Relaxed structures: NiSi

Films of NiSi with (100) faces were cut to different thicknesses. Each has the bulk's composition, and bare surfaces. The in-plane lattice was held at the bulk's, and all atoms relaxed.

The (100) surface of NiSi (Pnma), 10.2 Å film, relaxed in PBE (CP2K):
16
Lattice="3.3645 0 0 0 5.6161 0 0 0 22.5048" pbc="T T F"
Si 2.523 3.285 6.525
Ni 2.523 1.091 7.344
Ni 0.841 4.581 7.435
Si 0.841 2.3 8.222
Si 2.523 5.158 9.025
Ni 2.523 1.761 9.92
Ni 0.841 3.833 9.993
Si 0.841 0.455 10.864
Si 2.523 3.263 11.641
Ni 2.523 1.025 12.512
Ni 0.841 4.569 12.585
Si 0.841 2.35 13.479
Si 2.523 5.108 14.283
Ni 2.523 1.773 15.07
Ni 0.841 3.899 15.161
Si 0.841 0.477 15.98

The (100) surface of NiSi (Pnma), 12.8 Å film, relaxed in PBEsol (VASP):
20
Lattice="3.3522 0 0 0 5.5066 0 0 0 25.0631" pbc="T T F"
Si 2.514 3.292 6.627
Ni 2.514 1.077 7.4
Ni 0.838 4.549 7.504
Si 0.838 2.248 8.265
Si 2.514 5.039 9.054
Ni 2.514 1.731 9.941
Ni 0.838 3.757 10.022
Si 0.838 0.459 10.87
Si 2.514 3.23 11.63
Ni 2.514 1.018 12.465
Ni 0.838 4.489 12.598
Si 0.838 2.276 13.433
Si 2.514 5.047 14.193
Ni 2.514 1.75 15.041
Ni 0.838 3.776 15.122
Si 0.838 0.467 16.009
Si 2.514 3.259 16.798
Ni 2.514 0.958 17.559
Ni 0.838 4.43 17.663
Si 0.838 2.215 18.436

The (100) surface of NiSi (Pnma), 12.8 Å film, relaxed in PBE (CP2K):
20
Lattice="3.3645 0 0 0 5.6161 0 0 0 25.0631" pbc="T T F"
Si 2.523 3.297 6.501
Ni 2.523 1.1 7.326
Ni 0.841 4.599 7.402
Si 0.841 2.308 8.203
Si 2.523 5.152 8.987
Ni 2.523 1.757 9.914
Ni 0.841 3.839 9.975
Si 0.841 0.45 10.844
Si 2.523 3.279 11.614
Ni 2.523 1.045 12.473
Ni 0.841 4.571 12.59
Si 0.841 2.337 13.449
Si 2.523 5.167 14.219
Ni 2.523 1.777 15.088
Ni 0.841 3.859 15.149
Si 0.841 0.464 16.077
Si 2.523 3.308 16.861
Ni 2.523 1.017 17.661
Ni 0.841 4.516 17.737
Si 0.841 2.319 18.562

The (100) surface of NiSi (Pnma), 15.3 Å film, relaxed in PBEsol (VASP):
24
Lattice="3.3522 0 0 0 5.5066 0 0 0 27.6213" pbc="T T F"
Si 2.514 3.288 6.62
Ni 2.514 1.074 7.4
Ni 0.838 4.545 7.5
Si 0.838 2.248 8.261
Si 2.514 5.027 9.047
Ni 2.514 1.715 9.945
Ni 0.838 3.744 10.018
Si 0.838 0.446 10.875
Si 2.514 3.22 11.62
Ni 2.514 1.005 12.482
Ni 0.838 4.465 12.597
Si 0.838 2.263 13.432
Si 2.514 5.016 14.19
Ni 2.514 1.712 15.024
Ni 0.838 3.758 15.139
Si 0.838 0.467 16.002
Si 2.514 3.199 16.747
Ni 2.514 0.99 17.603
Ni 0.838 4.468 17.676
Si 0.838 2.274 18.575
Si 2.514 5.002 19.36
Ni 2.514 1.792 20.121
Ni 0.838 3.827 20.221
Si 0.838 0.535 21.002

The (100) surface of NiSi (Pnma), 15.3 Å film, relaxed in PBE (CP2K):
24
Lattice="3.3645 0 0 0 5.6161 0 0 0 27.6213" pbc="T T F"
Si 2.523 3.298 6.486
Ni 2.523 1.102 7.318
Ni 0.841 4.6 7.385
Si 0.841 2.314 8.19
Si 2.523 5.145 8.97
Ni 2.523 1.75 9.901
Ni 0.841 3.835 9.961
Si 0.841 0.446 10.833
Si 2.523 3.276 11.587
Ni 2.523 1.041 12.471
Ni 0.841 4.557 12.572
Si 0.841 2.332 13.43
Si 2.523 5.141 14.191
Ni 2.523 1.749 15.05
Ni 0.841 3.849 15.15
Si 0.841 0.468 16.034
Si 2.523 3.255 16.788
Ni 2.523 1.027 17.66
Ni 0.841 4.558 17.72
Si 0.841 2.337 18.651
Si 2.523 5.122 19.431
Ni 2.523 1.792 20.236
Ni 0.841 3.91 20.303
Si 0.841 0.49 21.135
